Relaxed structures: MnAs2O6

One point defect at a time was put into MnAs2O6: As vacancy; Mn interstitial. The perfect cell has 27 atoms. Its lattice was held, and the atoms relaxed.

MnAs2O6 (P-31m), spin-polarized, relaxed in PBE (Quantum ESPRESSO):
{"group": "P-31m", "cell": {"a": 4.906, "c": 4.742}, "sites": [["As", "2d", "1/3", "2/3", 0.5], ["Mn", "1a", 0, 0, 0], ["O", "6k", 0, 0.3662, 0.7204]]}

A neutral As vacancy in MnAs2O6 (P-31m), 27-atom cell, spin-polarized, relaxed in PBE (Quantum ESPRESSO):
{"group": "R32", "cell": {"a": 8.498, "c": 14.225}, "sites": [["As", "6c", 0, 0, 0.1908], ["As", "9e", 0, 0.6967, 0.5], ["Mn", "9d", 0, 0.3917, 0], ["O", "18f", 0.0631, 0.8642, 0.1068], ["O", "18f", 0.0797, 0.2118, 0.7426], ["O", "18f", 0.0902, 0.8725, 0.4166]]}

A neutral Mn interstitial in MnAs2O6 (P-31m), 27-atom cell, spin-polarized, relaxed in PBE (Quantum ESPRESSO):
{"group": "R3", "cell": {"a": 8.498, "c": 14.225}, "sites": [["As", "3a", 0, 0, 0.1762], ["As", "3a", 0, 0, 0.4941], ["As", "3a", 0, 0, 0.8628], ["As", "9b", 0.0001, 0.3293, 0.1686], ["Mn", "3a", 0, 0, 0.6919], ["Mn", "9b", 0.0042, 0.6504, 0.6723], ["O", "9b", 0.0831, 0.5243, 0.4217], ["O", "9b", 0.0873, 0.2129, 0.4266], ["O", "9b", 0.1023, 0.211, 0.1037], ["O", "9b", 0.1943, 0.4409, 0.587], ["O", "9b", 0.2058, 0.0937, 0.5746], ["O", "9b", 0.2071, 0.4571, 0.915]]}
